Relaxed structures: La7Bi3N2

Films of La7Bi3N2 were cut with (010) or (100) faces. Each has the bulk's composition, and bare surfaces. Indices refer to the conventional cell of the ordered crystal (Cmmm). The in-plane lattice was held at the bulk's, and all atoms relaxed.

La7Bi3N2 (Cmmm), relaxed in PBEsol:
{"group": "Cmmm", "cell": {"a": 5.1, "b": 25.48, "c": 4.948}, "sites": [["Bi", "2c", 0, 0.5, 0.5], ["Bi", "4j", 0, 0.3085, 0.5], ["La", "2a", 0, 0, 0], ["La", "4i", 0, 0.1986, 0], ["La", "4i", 0, 0.401, 0], ["La", "4j", 0, 0.0938, 0.5], ["N", "4i", 0, 0.1035, 0]]}

La7Bi3N2 (Cmmm), relaxed in r2SCAN+D4+SOC:
{"group": "Cmmm", "cell": {"a": 5.149, "b": 25.909, "c": 4.987}, "sites": [["Bi", "2c", 0, 0.5, 0.5], ["Bi", "4j", 0, 0.3103, 0.5], ["La", "2a", 0, 0, 0], ["La", "4i", 0, 0.1973, 0], ["La", "4i", 0, 0.4025, 0], ["La", "4j", 0, 0.0931, 0.5], ["N", "4i", 0, 0.104, 0]]}

The (010) surface of La7Bi3N2 (Cmmm), 12.7 Å film, relaxed in r2SCAN:
12
Lattice="5.0055 0 0 0 5.1659 0 0 0 23.1167" pbc="T T F"
La 0 2.583 6.479
Bi 2.503 0 6.602
N 0 2.583 8.741
La 0 0 9.113
La 2.503 2.583 9.156
Bi 2.503 0 11.558
La 0 2.583 11.558
La 0 0 14.004
La 2.503 2.583 13.961
N 0 2.583 14.376
Bi 2.503 0 16.515
La 0 2.583 16.638

The (010) surface of La7Bi3N2 (Cmmm), 12.7 Å film, relaxed in PBEsol:
12
Lattice="4.9482 0 0 0 5.0998 0 0 0 23.1167" pbc="T T F"
La 0 2.55 6.559
Bi 2.474 0 6.682
N 0 2.55 8.835
La 0 0 9.151
La 2.474 2.55 9.183
Bi 2.474 0 11.558
La 0 2.55 11.558
La 2.474 2.55 13.934
La 0 0 13.966
N 0 2.55 14.281
Bi 2.474 0 16.434
La 0 2.55 16.557

The (100) surface of La7Bi3N2 (Cmmm), 7.7 Å film, relaxed in r2SCAN:
36
Lattice="26.0646 0 0 0 5.0055 0 0 0 18.1028" pbc="T T F"
La 10.581 2.503 6.248
La 15.483 2.503 6.248
La 2.608 0 6.538
N 10.19 0 6.529
N 15.875 0 6.529
La 23.457 0 6.538
La 7.909 0 6.62
La 18.155 0 6.62
Bi 0 2.503 6.621
Bi 4.967 2.503 6.587
Bi 21.097 2.503 6.587
La 13.032 0 6.677
La 0 0 9.051
N 2.754 0 9.051
La 5.217 0 9.051
La 10.691 0 9.051
La 15.374 0 9.051
La 20.848 0 9.051
N 23.31 0 9.051
La 2.49 2.503 9.051
Bi 8.284 2.503 9.051
Bi 13.032 2.503 9.051
Bi 17.781 2.503 9.051
La 23.575 2.503 9.051
La 13.032 0 11.426
La 7.909 0 11.482
La 18.155 0 11.482
Bi 0 2.503 11.482
Bi 4.967 2.503 11.516
Bi 21.097 2.503 11.516
La 2.608 0 11.565
N 10.19 0 11.574
N 15.875 0 11.574
La 23.457 0 11.565
La 10.581 2.503 11.855
La 15.483 2.503 11.855

The (100) surface of La7Bi3N2 (Cmmm), 7.7 Å film, relaxed in PBEsol:
36
Lattice="25.4809 0 0 0 4.9482 0 0 0 18.1028" pbc="T T F"
La 10.325 2.474 6.301
La 15.156 2.474 6.301
La 2.567 0 6.577
N 9.975 0 6.552
N 15.506 0 6.552
La 22.914 0 6.577
Bi 0 2.474 6.63
Bi 4.938 2.474 6.619
Bi 20.543 2.474 6.619
La 7.67 0 6.671
La 12.74 0 6.719
La 17.811 0 6.671
La 0 0 9.051
N 2.679 0 9.051
La 5.135 0 9.051
La 10.42 0 9.051
La 15.061 0 9.051
La 20.346 0 9.051
N 22.802 0 9.051
La 2.446 2.474 9.051
Bi 8.064 2.474 9.051
Bi 12.74 2.474 9.051
Bi 17.417 2.474 9.051
La 23.035 2.474 9.051
La 7.67 0 11.431
La 12.74 0 11.384
La 17.811 0 11.431
La 2.567 0 11.525
La 22.914 0 11.525
Bi 0 2.474 11.473
Bi 4.938 2.474 11.484
Bi 20.543 2.474 11.484
N 9.975 0 11.551
N 15.506 0 11.551
La 10.325 2.474 11.801
La 15.156 2.474 11.801

The (100) surface of La7Bi3N2 (Cmmm), 7.7 Å film, relaxed in r2SCAN+D4+SOC:
36
Lattice="25.9184 0 0 0 4.9879 0 0 0 18.1028" pbc="T T F"
La 10.516 2.494 6.225
La 15.403 2.494 6.225
La 2.593 0 6.541
N 10.13 0 6.53
N 15.788 0 6.53
La 23.326 0 6.541
La 7.844 0 6.607
La 18.075 0 6.607
Bi 0 2.494 6.61
Bi 4.955 2.494 6.584
Bi 20.963 2.494 6.584
La 12.959 0 6.679
La 0 0 9.051
N 2.741 0 9.051
La 5.194 0 9.051
La 10.611 0 9.051
La 15.308 0 9.051
La 20.724 0 9.051
N 23.178 0 9.051
La 2.469 2.494 9.051
Bi 8.234 2.494 9.051
Bi 12.959 2.494 9.051
Bi 17.685 2.494 9.051
La 23.449 2.494 9.051
La 12.959 0 11.424
La 7.844 0 11.496
La 18.075 0 11.496
Bi 0 2.494 11.493
Bi 4.955 2.494 11.519
Bi 20.963 2.494 11.519
La 2.593 0 11.562
N 10.13 0 11.573
N 15.788 0 11.573
La 23.326 0 11.562
La 10.516 2.494 11.878
La 15.403 2.494 11.878
